Al4TeSe2S (Pm)

This crystal was derived from In4TeSe2S (Pm; itself made from InSe by substitution) by replacing In by Al.

Method
Structure relaxed by r2SCAN+D3(BJ) in our DFT code. Relaxed separately: the hybrid HSE06+D3(BJ) (our DFT code) and rVV10 (our DFT code).

Computing times, on virtual CPUs of a shared AMD EPYC server
Method | k-points | One run
r2SCAN+D3(BJ) (our DFT code) | 4×7×3 | 62 s on 1 CPU
r2SCAN+D3(BJ) (VASP) | 4×7×3 | not given
rVV10 (our DFT code) | 4×7×3 | 38 s on 1 CPU
r2SCAN+D3(BJ) (GPAW) | 4×7×3 | not given
M06 (VASP) | 2×4×2 | not given
HSE06+D3(BJ) (our DFT code) | 3×4×2 | 68 s on 1 CPU
One run is the wall time to compute the 8-atom cell from scratch, at fixed geometry with those k-points, plus any analysis of its bands, orbitals and charges, which differs between methods. Semilocal runs correct the energies, forces and stresses of HSE06+D3(BJ) (our DFT code) for a coarse k-mesh, and a single run's time leaves them out.

Spin-orbit coupling is left out of the properties listed below, though the crystal holds Te. The formation energy's elemental references include the S8 molecule. HSE06+D3(BJ) (our DFT code): In tests on layered crystals, this functional made a layer's own lattice about 1% too small, and put the layers about 3% too close. The HSE06+D3(BJ) k-mesh is coarse, which can put its gap about 0.05 eV off.

Structure
The crystal is monoclinic (Pm). Its primitive cell in extended XYZ format, in Å:
8
Lattice="6.5254 0 -0.0022 0 3.7867 0 -2.1771 0 8.4175" pbc="T T T"
S 4.342 0 3.66
Se 2.174 0 7.395
Se -1.085 1.893 7.427
Al -0.095 0 2.683
Al -0.007 0 0.119
Al 3.348 1.893 2.696
Al 3.284 1.893 0.122
Te 1.083 1.893 4.058

Properties
Band gap (eV): r2SCAN+D3(BJ) gives 1.44, HSE06+D3(BJ) gives 1.60, rVV10 gives 1.02
Formation energy (eV/atom): r2SCAN+D3(BJ) gives −0.756, HSE06+D3(BJ) gives −0.725, rVV10 gives −0.691
Volume per atom (Å³): r2SCAN+D3(BJ) gives 26.00, HSE06+D3(BJ) gives 24.67, rVV10 gives 26.70
Bulk modulus (GPa): HSE06+D3(BJ) gives 34, rVV10 gives 29
Harmonic-mean electron mass (m_e): r2SCAN+D3(BJ) gives 0.453, HSE06+D3(BJ) gives 0.407, rVV10 gives 0.402

In r2SCAN+D3(BJ) the gap is direct. M06 typically makes a semiconductor's gap 0.5 eV too wide. The hybrid M06 in the program VASP disagrees on the band gap, giving 2.62 eV.

Stability
At 0 K, r2SCAN+D3(BJ) finds no imaginary vibration at the zone centre.